Relaxed structures: CdHgTe2

The outermost plane of Te on both faces of a (11-20) film of CdHgTe2 was replaced by S or Se. The film has 16 atoms in its cell. They relaxed, at the in-plane lattice that an earlier step gave it.

A (11-20) film of CdHgTe2, about 9 Å thick ({110} on the underlying cubic axes), relaxed in PBEsol (Quantum ESPRESSO):
16
Lattice="7.9577 0 0 -2.6629 7.5153 0 0 0 19.905" pbc="T T F"
Te -1.295 6.531 6.216
Te 3.997 2.795 6.253
Cd 3.706 0.188 7.148
Hg 6.369 3.924 7.152
Hg -2.56 7.477 8.499
Cd 2.77 3.67 8.593
Te 2.763 6.487 8.935
Te 0.118 2.748 8.979
Te -1.213 6.505 10.926
Te 4.095 2.729 10.97
Cd 1.438 7.428 11.312
Hg -1.229 3.719 11.406
Hg 7.7 0.167 12.753
Cd 2.375 3.946 12.757
Te 0.037 2.773 13.689
Te 2.666 6.552 13.652

A (11-20) film of CdHgTe2, about 9 Å thick ({110} on the underlying cubic axes), relaxed in BLYP (SIESTA):
16
Lattice="7.9577 0 0 -2.6629 7.5153 0 0 0 19.905" pbc="T T F"
Te -1.294 6.531 5.78
Te 3.963 2.812 5.895
Cd 3.764 0.137 6.862
Hg 6.438 3.88 6.898
Hg -2.575 7.507 8.156
Cd 2.763 3.664 8.362
Te 2.726 6.517 8.901
Te 0.083 2.77 8.984
Te -1.249 6.528 10.921
Te 4.058 2.76 11.004
Cd 1.431 7.421 11.543
Hg -1.244 3.75 11.749
Hg 7.77 0.122 13.007
Cd 2.433 3.895 13.043
Te 2.632 6.569 14.01
Te 0.037 2.774 14.125

A (11-20) film of CdHgTe2, about 9 Å thick ({110} on the underlying cubic axes), with S for the outermost Te, relaxed in PBEsol (Quantum ESPRESSO):
16
Lattice="7.9577 0 0 -2.6629 7.5153 0 0 0 20.4421" pbc="T T F"
S 4.088 2.715 6.972
S -1.204 6.47 6.955
Cd 3.576 0.272 7.516
Hg 6.197 4.039 7.485
Cd 2.813 3.641 8.915
Hg -2.516 7.459 8.863
Te 0.13 2.749 9.129
Te 2.784 6.474 9.116
Te 4.115 2.716 11.326
Te -1.201 6.506 11.313
Cd 1.482 7.398 11.527
Hg -1.185 3.702 11.579
Cd 2.245 4.03 12.926
Hg 7.528 0.281 12.957
S 0.128 2.712 13.487
S 2.757 6.473 13.47

A (11-20) film of CdHgTe2, about 9 Å thick ({110} on the underlying cubic axes), with S for the outermost Te, relaxed in BLYP (SIESTA):
16
Lattice="7.9577 0 0 -2.6629 7.5153 0 0 0 20.4421" pbc="T T F"
S -1.209 6.483 6.49
S 4.062 2.73 6.59
Cd 3.632 0.225 7.197
Hg 6.32 3.965 7.225
Hg -2.572 7.498 8.442
Cd 2.809 3.639 8.639
Te 2.726 6.508 9.107
Te 0.1 2.771 9.182
Te 4.057 2.751 11.336
Te -1.232 6.528 11.26
Cd 1.478 7.397 11.803
Hg -1.24 3.74 12
Hg 7.652 0.207 13.217
Cd 2.301 3.983 13.245
S 2.731 6.488 13.852
S 0.123 2.725 13.952

A (11-20) film of CdHgTe2, about 9 Å thick ({110} on the underlying cubic axes), with Se for the outermost Te, relaxed in PBEsol (Quantum ESPRESSO):
16
Lattice="7.9577 0 0 -2.6629 7.5153 0 0 0 20.4421" pbc="T T F"
Se 4.043 2.749 6.781
Se -1.248 6.505 6.758
Cd 3.625 0.241 7.475
Hg 6.267 3.994 7.455
Hg -2.528 7.459 8.842
Cd 2.805 3.647 8.899
Te 2.777 6.476 9.148
Te 0.129 2.747 9.17
Te 4.108 2.718 11.294
Te -1.202 6.505 11.272
Cd 1.473 7.405 11.543
Hg -1.197 3.701 11.6
Hg 7.598 0.237 12.987
Cd 2.293 3.999 12.967
Se 0.084 2.748 13.684
Se 2.712 6.507 13.661

A (11-20) film of CdHgTe2, about 9 Å thick ({110} on the underlying cubic axes), with Se for the outermost Te, relaxed in BLYP (SIESTA):
16
Lattice="7.9577 0 0 -2.6629 7.5153 0 0 0 20.4421" pbc="T T F"
Se -1.254 6.511 6.306
Se 4.015 2.771 6.41
Cd 3.684 0.194 7.162
Hg 6.372 3.932 7.195
Hg -2.564 7.49 8.467
Cd 2.8 3.642 8.65
Te 2.722 6.508 9.127
Te 0.095 2.771 9.207
Te -1.236 6.528 11.235
Te 4.053 2.751 11.315
Cd 1.468 7.4 11.792
Hg -1.233 3.732 11.975
Hg 7.703 0.174 13.247
Cd 2.352 3.952 13.28
Se 2.684 6.529 14.033
Se 0.078 2.753 14.136
